Crystal record: Hf6MnAsP (P-6)

Hf6MnAsP was modelled from Hf6MnAs2 (P-62m) by replacing 50% of the As by P in an ordered pattern.

How was it computed?
PBEsol: plane-wave DFT (Quantum ESPRESSO), gave the structure
HSE06: hybrid DFT (VASP), at the PBEsol geometry
MACE-MPA-0: machine-learned potential, relaxed for itself

Computing times, on virtual CPUs of a shared Intel Xeon server
Method | k-points | One run
PBEsol (Quantum ESPRESSO) | 5×5×8 | 4.2 min on 8 CPUs
r2SCAN (GPAW) | 5×5×8 | not given
MS-B86bl (VASP) | 5×5×8 | not given
HSE06 (VASP) | 6×6×10 | not given
MACE-MPA-0 | n/a | under 1 s on 1 CPU
PBEsol+DMFT (w2dynamics) | 10×6×6 | not given
One run is the wall time to compute the 9-atom cell from scratch, at fixed geometry with those k-points, plus any analysis of its bands, orbitals and charges, which differs between methods. HSE06 (VASP) takes its exact exchange from every second k-point along each axis. DMFT's k-points and times are for primitive cells, which can have fewer atoms, and one run covers its bands and all the iterations of its loop.

The formation energy's elemental references include antiferromagnetic fcc Mn and orthorhombic P. HSE06 tends to make a metal's bands too wide and its moments too large, so a GGA is often nearer to measurement. The density of states is a broadened average over interpolated bands, and can be 20% or more from the value at the Fermi level itself. The spins were started parallel, and another order may lie lower.

Where are the atoms?
data_Hf6MnAsP
_symmetry_space_group_name_H-M 'P-6'
_symmetry_Int_Tables_number 174
_cell_length_a 7.303
_cell_length_b 7.303
_cell_length_c 3.49
_cell_angle_alpha 90
_cell_angle_beta 90
_cell_angle_gamma 120
loop_
_atom_site_label
_atom_site_fract_x
_atom_site_fract_y
_atom_site_fract_z
Mn1 0 0 0
P1 0.6667 0.3333 0.5
As1 0.3333 0.6667 0.5
Hf1 0.5936 0.0104 0
Hf2 0.2509 0.002 0.5

What does the calculation predict?
Property | PBEsol | HSE06 | MACE-MPA-0
Formation energy (eV/atom) | −0.686 | n/a | −0.670
Spin moment per atom (μB) | 0.13 | 0.32 | n/a
Volume per atom (Å³) | 17.91 | n/a | 18.43
Bulk modulus (GPa) | n/a | n/a | 140
Density of states within 0.4 eV of E_F (states/eV per atom) | 0.80 | 0.42 | n/a

It has no band gap in PBEsol, and the states at the Fermi level are mainly Hf d and Mn d. It has none in HSE06 either. Dynamical mean-field theory (PBEsol+DMFT in w2dynamics; U = 6 eV and J = 0.76 eV on Mn d; a static U of 2 eV on As p and 2 eV on P p) describes the paramagnet at 600 K. Such results depend on U and J, and some true Mott insulators stay metals. The paramagnet is a Fermi liquid. It has a mass enhancement of 1.2 and no large unscreened d moment.

What is known of its stability?
At 0 K, MACE-MPA-0 finds no imaginary vibration in a supercell of 18 atoms.